Crystal record: Cd3BeS3Se (P4/mmm)

Cd3BeS3Se was built from Cd3ZnS3Se (P4/mmm; itself made from CdS by substitution) by replacing Zn by Be.

VASP relaxed the cell in r2SCAN, with PBE PAW potentials (Be, S, Se, Cd), a 450 eV cutoff, Gaussian smearing of 0.1 eV. A copy was also relaxed with PBEsol (VASP) and the machine-learned potential PET-MAD-S 1.6.

Computing times, on virtual CPUs of a shared Intel Xeon server
Method | k-points | One run
r2SCAN (VASP) | 7×7×7 | not given
PBEsol (VASP) | 7×7×7 | not given
MS2 (GPAW) | 7×7×7 | 2.7 min on 4 CPUs
HSE06 (VASP) | 6×6×6 | not given
PET-MAD-S 1.6 | n/a | under 1 s on 1 CPU
One run is the wall time to compute the 8-atom cell from scratch, at fixed geometry with those k-points, plus any analysis of its bands, orbitals and charges, which differs between methods. HSE06 (VASP) takes its exact exchange from every second k-point along each axis.

A machine-learned potential finds that this structure, once disturbed, distorts and gains at least 226 meV per atom. The formation energy's elemental references include the S8 molecule. Optical values are for the mean permittivity over polarisations, from direct transitions, broadened by 0.1 eV or more, and lack excitons, local fields and phonons. They have a k-mesh of their own (12×12×12), which can leave them a few per cent off. In tests on transparent crystals, the index at 589 nm was typically 11% too high in PBEsol and 6% too high in r2SCAN. In tests on known crystals, the index and extinction at 193 nm were typically 0.1 off, and at times 0.6.

The crystal is tetragonal (P4/mmm). Its primitive cell in extended XYZ format, in Å:
8
Lattice="5.424 0 0 0 5.424 0 0 0 5.3228" pbc="T T T"
S 2.712 0 2.661
S 0 2.712 2.661
S 0 0 0
Be 2.712 2.712 2.661
Se 2.712 2.712 0
Cd 0 2.712 0
Cd 0 0 2.661
Cd 2.712 0 0

Formation energy (eV/atom): r2SCAN gives −0.495, PBEsol gives −0.363, PET-MAD-S 1.6 gives −0.532
Volume per atom (Å³): r2SCAN gives 19.57, PBEsol gives 18.99, PET-MAD-S 1.6 gives 19.43
Reflectance at 589 nm (%): r2SCAN gives 27.2, PBEsol gives 32.5
Refractive index at 589 nm: r2SCAN gives 3.18, PBEsol gives 3.65
Extinction coefficient at 193 nm: r2SCAN gives 2.10, PBEsol gives 2.05

It has no band gap in r2SCAN, and the states at the Fermi level are mainly S p and Se p.

At 0 K, PET-MAD-S 1.6 finds it unstable, with imaginary vibration at the zone centre (down to 401i cm⁻¹).